Relaxed structures: Cu2Al3

Superlattices of Cu2Al3 and Pt2Al3 were built with (11-20) interfaces. Each has n planes of Cu and then n of Pt, and n was varied. Each stands free: its atoms and lattice relaxed, so the two kinds of layer share one in-plane lattice. The two pure crystals are given unstrained, in the same structure.

Cu2Al3 (P-3m1), relaxed in HSE06:
{"group": "P-3m1", "cell": {"a": 4.127, "c": 5.013}, "sites": [["Al", "1a", 0, 0, 0], ["Al", "2d", "1/3", "2/3", 0.6479], ["Cu", "2d", "1/3", "2/3", 0.1572]]}

Cu2Al3 (P-3m1), relaxed in HISS:
{"group": "P-3m1", "cell": {"a": 4.115, "c": 4.995}, "sites": [["Al", "1a", 0, 0, 0], ["Al", "2d", "1/3", "2/3", 0.6476], ["Cu", "2d", "1/3", "2/3", 0.156]]}

CuPtAl3 (P2/m), 1 + 1 superlattice, relaxed in PBEsol:
{"group": "P2/m", "cell": {"a": 5.029, "b": 4.178, "c": 7.279, "beta": 90.23}, "sites": [["Al", "1a", 0, 0, 0], ["Al", "1f", 0, 0.5, 0.5], ["Al", "2m", 0.352, 0, 0.6648], ["Al", "2n", 0.3585, 0.5, 0.1642], ["Cu", "2n", 0.153, 0.5, 0.8369], ["Pt", "2m", 0.1562, 0, 0.3259]]}

CuPtAl3 (P2/m), 1 + 1 superlattice, relaxed in HSE06:
{"group": "P2/m", "cell": {"a": 5.032, "b": 4.205, "c": 7.304, "beta": 90.24}, "sites": [["Al", "1a", 0, 0, 0], ["Al", "1f", 0, 0.5, 0.5], ["Al", "2m", 0.3543, 0, 0.6632], ["Al", "2n", 0.3582, 0.5, 0.1662], ["Cu", "2n", 0.1522, 0.5, 0.837], ["Pt", "2m", 0.1529, 0, 0.3253]]}

CuPtAl3 (P2/m), 1 + 1 superlattice, relaxed in HISS:
{"group": "P2/m", "cell": {"a": 5.014, "b": 4.197, "c": 7.285, "beta": 90.24}, "sites": [["Al", "1a", 0, 0, 0], ["Al", "1f", 0, 0.5, 0.5], ["Al", "2m", 0.355, 0, 0.663], ["Al", "2n", 0.3581, 0.5, 0.1663], ["Cu", "2n", 0.1509, 0.5, 0.837], ["Pt", "2m", 0.1516, 0, 0.3253]]}

CuPtAl3 (P2/c), 2 + 2 superlattice, relaxed in PBEsol:
{"group": "P2/c", "cell": {"a": 5.03, "b": 8.371, "c": 7.274, "beta": 90.25}, "sites": [["Al", "2e", 0, 0.119, 0.75], ["Al", "2e", 0, 0.3758, 0.25], ["Al", "4g", 0.3511, 0.3777, 0.9154], ["Al", "4g", 0.3575, 0.1221, 0.4127], ["Cu", "4g", 0.1509, 0.1216, 0.083], ["Pt", "4g", 0.16, 0.365, 0.5786]]}

CuPtAl3 (P2/c), 2 + 2 superlattice, relaxed in HSE06:
{"group": "P2/c", "cell": {"a": 5.031, "b": 8.431, "c": 7.304, "beta": 90.11}, "sites": [["Al", "2e", 0, 0.1208, 0.75], ["Al", "2e", 0, 0.3776, 0.25], ["Al", "4g", 0.3519, 0.3803, 0.9136], ["Al", "4g", 0.3596, 0.1233, 0.4132], ["Cu", "4g", 0.1476, 0.1209, 0.0838], ["Pt", "4g", 0.1584, 0.3645, 0.5777]]}

CuPtAl3 (P2/c), 2 + 2 superlattice, relaxed in HISS:
{"group": "P2/c", "cell": {"a": 5.011, "b": 8.414, "c": 7.284, "beta": 90.08}, "sites": [["Al", "2e", 0, 0.1209, 0.75], ["Al", "2e", 0, 0.3778, 0.25], ["Al", "4g", 0.3523, 0.3807, 0.9134], ["Al", "4g", 0.3596, 0.1234, 0.4134], ["Cu", "4g", 0.1463, 0.1207, 0.0839], ["Pt", "4g", 0.1573, 0.3645, 0.5776]]}

Pt2Al3 (P-3m1), relaxed in r2SCAN:
{"group": "P-3m1", "cell": {"a": 4.209, "c": 5.195}, "sites": [["Al", "1a", 0, 0, 0], ["Al", "2d", "1/3", "2/3", 0.6472], ["Pt", "2d", "1/3", "2/3", 0.1664]]}

Pt2Al3 (P-3m1), relaxed in HSE06:
{"group": "P-3m1", "cell": {"a": 4.208, "c": 5.186}, "sites": [["Al", "1a", 0, 0, 0], ["Al", "2d", "1/3", "2/3", 0.6459], ["Pt", "2d", "1/3", "2/3", 0.1636]]}

Pt2Al3 (P-3m1), relaxed in HISS:
{"group": "P-3m1", "cell": {"a": 4.198, "c": 5.167}, "sites": [["Al", "1a", 0, 0, 0], ["Al", "2d", "1/3", "2/3", 0.6455], ["Pt", "2d", "1/3", "2/3", 0.1624]]}
